Relaxed structures: MgTiO3

In MgTiO3, every Ti atom was replaced by Ge, Zr or Sn. Each began in the structure of MgTiO3, and the atoms and the lattice relaxed within its symmetry.

MgSnO3 (I4/mcm), held on the lattice of MgTiO3, relaxed in PBE (VASP):
{"group": "I4/mcm", "cell": {"a": 5.313, "c": 7.534}, "sites": [["Mg", "4b", 0, 0.5, 0.25], ["O", "4a", 0, 0, 0.25], ["O", "8h", 0.1561, 0.3439, 0], ["Sn", "4c", 0, 0, 0]]}
